Relaxed structures: Al2O3

Films of Al2O3 with (110) faces were cut to different thicknesses. Each has the bulk's composition, and bare surfaces. The in-plane lattice was held at the bulk's, and all atoms relaxed.

The (110) surface of Al2O3 (C2/m), 5.7 Å film, relaxed in PBEsol (Quantum ESPRESSO):
20
Lattice="5.6406 0 0 -1.4359 5.9201 0 0 0 18.1468" pbc="T T F"
O -0.247 4.633 6.499
O 2.401 3.837 6.887
Al 1.228 5.332 7.119
O 4.257 0.415 7.172
Al 3.875 4.849 7.257
O 1.911 0.945 7.93
Al 1.574 2.759 8.122
Al 4.169 1.405 8.677
O 1.174 4.607 8.9
O 0.053 2.275 9.045
O 4.152 5.091 9.101
O 3.03 2.759 9.246
Al 1.472 0.04 9.47
Al 2.631 4.606 10.025
O 3.729 0.5 10.217
Al 0.329 2.517 10.89
O 1.383 1.03 10.974
Al 2.976 2.034 11.027
O 1.804 3.529 11.26
O 4.451 2.732 11.648

The (110) surface of Al2O3 (C2/m), 8.5 Å film, relaxed in PBEsol (Quantum ESPRESSO):
30
Lattice="5.6406 0 0 -1.4359 5.9201 0 0 0 20.9773" pbc="T T F"
O 2.327 3.809 6.569
O -0.213 4.439 6.645
Al 1.313 5.224 6.918
O 4.427 0.155 7.302
Al 3.933 4.469 7.51
Al 1.962 2.473 7.669
O 2.026 0.699 7.807
O 3.57 2.825 8.348
Al 4.66 1.455 8.523
O 0.541 2.416 8.773
O 4.373 5.119 9.298
Al 1.711 0.046 9.48
O 1.466 4.67 9.681
O 4.109 0.974 10.16
Al 1.131 2.992 10.444
Al 3.074 5.096 10.534
O 1.531 1.194 10.817
O 2.739 3.418 11.296
Al 3.93 2.122 11.498
O -0.168 2.969 11.679
O 3.663 5.672 12.204
Al 0.98 0.713 12.455
O 0.634 5.263 12.629
O 3.615 1.469 13.17
Al 2.243 5.615 13.308
Al 0.271 3.619 13.467
O 1.214 2.013 13.676
Al 2.892 2.864 14.06
O 4.418 3.649 14.332
O 1.877 4.279 14.408

The (110) surface of Al2O3 (C2/m), 11.3 Å film, relaxed in PBEsol (Quantum ESPRESSO):
40
Lattice="5.6406 0 0 -1.4359 5.9201 0 0 0 23.8077" pbc="T T F"
O 1.55 3.708 6.652
O 4.265 3.976 6.699
Al 0.131 4.683 6.769
Al 1.48 2.152 7.532
O 1.512 0.347 7.568
O 4.172 0.317 7.554
Al 3.062 4.53 7.899
O 2.805 2.659 8.622
Al 4.277 1.59 8.696
O 0.194 2.457 8.703
Al 0.008 5.687 9.363
O 4.106 4.864 9.48
O 1.477 4.697 9.573
Al 1.345 2.891 10.148
O 4.191 1.114 10.425
O 1.505 1.067 10.54
Al 2.891 5.237 10.86
O 2.709 3.388 11.407
O 0.146 3.233 11.507
Al 4.223 2.427 11.598
Al 1.417 0.463 12.21
O 4.059 5.578 12.301
O 1.496 5.423 12.4
Al 1.314 3.574 12.948
O 4.136 1.824 13.268
O 1.449 1.776 13.383
Al 4.295 0 13.659
O 2.728 4.114 14.235
O 0.099 3.947 14.328
Al 4.196 3.123 14.445
O 5.447 0.434 15.105
Al 1.364 1.301 15.112
O 2.836 0.231 15.186
Al 1.143 4.28 15.909
O 4.129 2.543 16.24
Al 4.16 0.739 16.276
O 1.468 2.574 16.254
Al 4.073 4.128 17.038
O -0.06 4.835 17.109
O 2.655 5.103 17.155
